Relaxed structures: LiF2H

In LiF2H, every Li atom was replaced by Na, K or Ag. Each began in the structure of LiF2H, and the atoms and the lattice relaxed within its symmetry.

LiF2H (R-3m), relaxed in LDA (GPAW):
{"group": "R-3m", "cell": {"a": 2.911, "c": 13.054}, "sites": [["F", "6c", 0, 0, 0.4128], ["H", "3b", 0, 0, 0.5], ["Li", "3a", 0, 0, 0]]}

NaF2H (R-3m), relaxed in r2SCAN (VASP):
{"group": "R-3m", "cell": {"a": 3.394, "c": 13.748}, "sites": [["F", "6c", 0, 0, 0.4173], ["H", "3b", 0, 0, 0.5], ["Na", "3a", 0, 0, 0]]}

AgF2H (R-3m), relaxed in LDA (GPAW):
{"group": "R-3m", "cell": {"a": 3.617, "c": 13.754}, "sites": [["Ag", "3a", 0, 0, 0], ["F", "6c", 0, 0, 0.4172], ["H", "3b", 0, 0, 0.5]]}
